Crystal record: Rb2CdNiF6 (Fm-3m)

The starting structure is a calculated one from the Alexandria database (agm004485138).

How was it computed?
HSE06: hybrid DFT (our DFT code), gave the structure
r2SCAN: meta-GGA DFT (our DFT code), relaxed for itself

Computing times, on virtual CPUs of a shared AMD EPYC server
Method | k-points | One run
HSE06 (our DFT code) | 5×5×5 | 48 s on 4 CPUs
r2SCAN (our DFT code) | 5×5×5 | 44 s on 1 CPU
mBJ (VASP) | 5×5×5 | not given
LMBJ (VASP) | 5×5×5 | not given
B1WC (VASP) | 3×3×3 | not given
PBEsol+DMFT (w2dynamics) | 10×10×10 | not given
One run is the wall time to compute the 10-atom cell from scratch, at fixed geometry with those k-points, plus any analysis of its bands, orbitals and charges, which differs between methods. Semilocal runs correct the energies, forces and stresses of B1WC (VASP) for a coarse k-mesh, and a single run's time leaves them out. DMFT's k-points and times are for primitive cells, which can have fewer atoms, and one run covers its bands and all the iterations of its loop.

Bulk Rb2CdNiF6 was computed with parallel spins. At its relaxed geometry under PBEsol, the lower of two antiparallel starts ends about 20 meV per magnetic atom lower, so the moment, gap and stability given are not the ground state's.

What does the calculation predict?
Method | Band gap (eV) | Formation energy (eV/atom) | Spin moment per atom (μB) | Volume per atom (Å³)
HSE06 | 5.39 | −2.619 | 0.20 | 15.49
r2SCAN | 3.00 | −2.670 | 0.20 | 15.15

In Quantum ESPRESSO, PBEsol gives a band gap of 0.94 eV (while in our DFT code it gives 1.13 eV). AM05 in the program Quantum ESPRESSO disagrees on the band gap, giving 0.83 eV. PBEsol in our DFT code disagrees on the band gap, giving 1.13 eV. The Bethe-Salpeter method HSE06+BSE in the program VASP has no result, as its attraction between an electron and a hole came out nearly as large as the gap, or larger. Dynamical mean-field theory (PBEsol+DMFT in w2dynamics; U = 8.9 eV and J = 0.93 eV on Ni d; a static U of 12 eV on F p) describes the paramagnet at 600 K. Such results depend on U and J, and a gap is typically 0.6 eV off. The paramagnet is an insulator, whose gap is set by a wide band with few states. It has a gap of about 6.6 eV and unscreened d moments of up to 1.9 μB.

What is known of its stability?
At 0 K, PBEsol in our DFT code finds no imaginary vibration at the zone centre.

Where are the atoms?
The crystal is cubic (Fm-3m). Its primitive cell in JSON:
{"lattice_angstrom": [[0.0, 4.2623, 4.2623], [4.2623, 0.0, 4.2623], [4.2623, 4.2623, 0.0]], "species": ["F", "F", "F", "F", "F", "F", "Ni", "Rb", "Rb", "Cd"], "fractional": [[0.738, 0.262, 0.262], [0.262, 0.738, 0.738], [0.262, 0.738, 0.262], [0.738, 0.262, 0.738], [0.262, 0.262, 0.738], [0.738, 0.738, 0.262], [0.5, 0.5, 0.5], [0.25, 0.25, 0.25], [0.75, 0.75, 0.75], [0.0, 0.0, 0.0]]}